Relaxed structures: LaAu2

Films of LaAu2 with (110) faces were cut to different thicknesses. Each has the bulk's composition, and bare surfaces. The in-plane lattice was held at the bulk's, and all atoms relaxed.

LaAu2 (Imma), relaxed in r2SCAN:
{"group": "Imma", "cell": {"a": 4.725, "b": 7.412, "c": 8.302}, "sites": [["Au", "8h", 0, 0.0109, 0.6654], ["La", "4e", 0, 0.25, 0.0105]]}

The (110) surface of LaAu2 (Imma), 3.9 Å film, relaxed in r2SCAN:
6
Lattice="6.0449 -0.0679 0 -0.2733 6.0391 0 0 0 16.6285" pbc="T T F"
Au 1.75 2.338 6.699
La 5.008 0.734 7.439
Au 5.539 3.934 7.968
Au 2.119 0.214 8.661
La 2.65 3.414 9.189
Au 5.907 1.81 9.93

The (110) surface of LaAu2 (Imma), 3.9 Å film, relaxed in PBEsol:
6
Lattice="5.938 0.0125 0 -0.1893 5.935 0 0 0 16.6285" pbc="T T F"
Au 1.853 2.393 6.816
La 4.795 0.788 7.355
Au 5.605 3.995 8.003
Au 1.972 0.184 8.625
La 2.783 3.391 9.274
Au 5.724 1.786 9.812

The (110) surface of LaAu2 (Imma), 5.9 Å film, relaxed in r2SCAN:
9
Lattice="6.0449 -0.0679 0 -0.2733 6.0391 0 0 0 18.5831" pbc="T T F"
Au 1.869 2.241 6.704
La 5.001 0.784 7.518
Au 5.689 3.926 8.043
Au 1.812 0.045 8.415
La 2.85 3.279 9.292
Au 5.699 2.064 10.168
Au 3.674 0.099 10.54
La 0.284 5.344 11.065
Au 1.846 2.263 11.879

The (110) surface of LaAu2 (Imma), 5.9 Å film, relaxed in PBEsol:
9
Lattice="5.938 0.0125 0 -0.1893 5.935 0 0 0 18.5831" pbc="T T F"
Au 1.822 2.279 6.762
La 4.863 0.818 7.522
Au 5.687 3.93 8.043
Au 1.746 0.104 8.449
La 2.87 3.289 9.292
Au 5.663 2.07 10.134
Au 3.604 0.192 10.54
La 0.332 5.197 11.062
Au 1.896 2.207 11.821

The (110) surface of LaAu2 (Imma), 7.8 Å film, relaxed in r2SCAN:
12
Lattice="6.0449 -0.0679 0 -0.2733 6.0391 0 0 0 20.5377" pbc="T T F"
Au 1.919 2.227 6.789
La 4.969 0.729 7.447
Au 5.68 3.837 8.003
Au 1.558 5.941 8.336
La 2.873 3.19 9.41
Au 5.792 2.092 10.221
Au 3.752 0.233 10.316
La 0.353 5.242 11.127
Au 1.668 2.491 12.202
Au 3.591 4.527 12.535
La 4.575 1.596 13.091
Au 1.58 0.166 13.749

The (110) surface of LaAu2 (Imma), 7.8 Å film, relaxed in PBEsol:
12
Lattice="5.938 0.0125 0 -0.1893 5.935 0 0 0 20.5377" pbc="T T F"
Au 1.891 2.321 6.852
La 4.837 0.813 7.468
Au 5.663 3.89 8.033
Au 1.772 0.016 8.363
La 2.881 3.228 9.441
Au 5.75 2.091 10.183
Au 3.657 0.321 10.355
La 0.398 5.106 11.097
Au 1.697 2.383 12.175
Au 3.555 4.457 12.505
La 4.569 1.598 13.07
Au 1.578 0.078 13.685

The (110) surface of LaAu2 (Imma), 9.8 Å film, relaxed in r2SCAN:
15
Lattice="6.0449 -0.0679 0 -0.2733 6.0391 0 0 0 22.4923" pbc="T T F"
Au 2.253 2.095 6.614
La 5.098 0.856 7.409
Au 5.565 3.951 8.115
Au 1.558 5.95 8.347
La 2.785 3.069 9.358
Au 3.877 0.111 10.179
Au 5.804 2.099 10.199
La 0.452 5.232 11.246
Au 1.535 2.374 12.313
Au 3.457 4.368 12.294
La 4.528 1.384 13.134
Au 1.405 0.323 14.146
Au 5.316 4.192 14.377
La 2.239 3.62 15.083
Au 3.574 0.818 15.878

The (110) surface of LaAu2 (Imma), 9.8 Å film, relaxed in PBEsol:
15
Lattice="5.938 0.0125 0 -0.1893 5.935 0 0 0 22.4923" pbc="T T F"
Au 1.885 2.291 6.817
La 4.832 0.811 7.449
Au 5.66 3.894 7.994
Au 1.726 0.041 8.425
La 2.894 3.225 9.395
Au 5.81 2.084 10.116
Au 3.721 0.29 10.301
La 0.48 5.118 11.246
Au 1.673 2.27 12.191
Au 3.394 4.419 12.376
La 4.634 1.543 13.097
Au 1.491 0.268 14.067
Au 5.208 4.33 14.499
La 2.155 3.398 15.044
Au 3.735 0.503 15.676
